Relaxed structures: GeSn4S2Te3

In GeSn4S2Te3 at 1 GPa, every Ge atom was replaced by Cd or Hg. Each began in the structure of GeSn4S2Te3, and the atoms and the lattice relaxed at 1 GPa within its symmetry.

GeSn4S2Te3 (I4mm), at 1 GPa, relaxed in LDA (SIESTA):
{"group": "I4mm", "cell": {"a": 4.236, "c": 29.757}, "sites": [["Ge", "2a", 0, 0, 0.9902], ["S", "2a", 0, 0, 0.3014], ["S", "2a", 0, 0, 0.9039], ["Sn", "2a", 0, 0, 0.2047], ["Sn", "2a", 0, 0, 0.3955], ["Sn", "2a", 0, 0, 0.5985], ["Sn", "2a", 0, 0, 0.8056], ["Te", "2a", 0, 0, 0.0987], ["Te", "2a", 0, 0, 0.4976], ["Te", "2a", 0, 0, 0.7039]]}

CdSn4S2Te3 (I4mm), at 1 GPa, relaxed in r2SCAN (VASP):
{"group": "I4mm", "cell": {"a": 4.28, "c": 30.959}, "sites": [["Cd", "2a", 0, 0, 0.9853], ["S", "2a", 0, 0, 0.3088], ["S", "2a", 0, 0, 0.8985], ["Sn", "2a", 0, 0, 0.1995], ["Sn", "2a", 0, 0, 0.3942], ["Sn", "2a", 0, 0, 0.5985], ["Sn", "2a", 0, 0, 0.8063], ["Te", "2a", 0, 0, 0.1024], ["Te", "2a", 0, 0, 0.5015], ["Te", "2a", 0, 0, 0.705]]}

CdSn4S2Te3 (I4mm), at 1 GPa, relaxed in PBEsol (VASP):
{"group": "I4mm", "cell": {"a": 4.237, "c": 30.106}, "sites": [["Cd", "2a", 0, 0, 0.99], ["S", "2a", 0, 0, 0.3036], ["S", "2a", 0, 0, 0.899], ["Sn", "2a", 0, 0, 0.2051], ["Sn", "2a", 0, 0, 0.3951], ["Sn", "2a", 0, 0, 0.599], ["Sn", "2a", 0, 0, 0.8061], ["Te", "2a", 0, 0, 0.1009], ["Te", "2a", 0, 0, 0.4988], ["Te", "2a", 0, 0, 0.7024]]}

CdSn4S2Te3 (I4mm), at 1 GPa, relaxed in LDA (SIESTA):
{"group": "I4mm", "cell": {"a": 4.228, "c": 29.87}, "sites": [["Cd", "2a", 0, 0, 0.9919], ["S", "2a", 0, 0, 0.302], ["S", "2a", 0, 0, 0.9002], ["Sn", "2a", 0, 0, 0.206], ["Sn", "2a", 0, 0, 0.3961], ["Sn", "2a", 0, 0, 0.5987], ["Sn", "2a", 0, 0, 0.8063], ["Te", "2a", 0, 0, 0.099], ["Te", "2a", 0, 0, 0.4979], ["Te", "2a", 0, 0, 0.7019]]}

HgSn4S2Te3 (I4mm), at 1 GPa, relaxed in r2SCAN (VASP):
{"group": "I4mm", "cell": {"a": 4.257, "c": 31.378}, "sites": [["Hg", "2a", 0, 0, 0.9947], ["S", "2a", 0, 0, 0.308], ["S", "2a", 0, 0, 0.892], ["Sn", "2a", 0, 0, 0.2031], ["Sn", "2a", 0, 0, 0.3928], ["Sn", "2a", 0, 0, 0.5952], ["Sn", "2a", 0, 0, 0.808], ["Te", "2a", 0, 0, 0.1057], ["Te", "2a", 0, 0, 0.4994], ["Te", "2a", 0, 0, 0.7012]]}

HgSn4S2Te3 (I4mm), at 1 GPa, relaxed in PBEsol (VASP):
{"group": "I4mm", "cell": {"a": 4.203, "c": 30.668}, "sites": [["Hg", "2a", 0, 0, 0.9974], ["S", "2a", 0, 0, 0.3033], ["S", "2a", 0, 0, 0.8925], ["Sn", "2a", 0, 0, 0.2107], ["Sn", "2a", 0, 0, 0.3946], ["Sn", "2a", 0, 0, 0.5952], ["Sn", "2a", 0, 0, 0.8061], ["Te", "2a", 0, 0, 0.1055], ["Te", "2a", 0, 0, 0.4965], ["Te", "2a", 0, 0, 0.6982]]}

HgSn4S2Te3 (I4mm), at 1 GPa, relaxed in LDA (SIESTA):
{"group": "I4mm", "cell": {"a": 4.205, "c": 30.232}, "sites": [["Hg", "2a", 0, 0, 0.9952], ["S", "2a", 0, 0, 0.3025], ["S", "2a", 0, 0, 0.8959], ["Sn", "2a", 0, 0, 0.2085], ["Sn", "2a", 0, 0, 0.3956], ["Sn", "2a", 0, 0, 0.5969], ["Sn", "2a", 0, 0, 0.8064], ["Te", "2a", 0, 0, 0.1025], ["Te", "2a", 0, 0, 0.4969], ["Te", "2a", 0, 0, 0.6996]]}
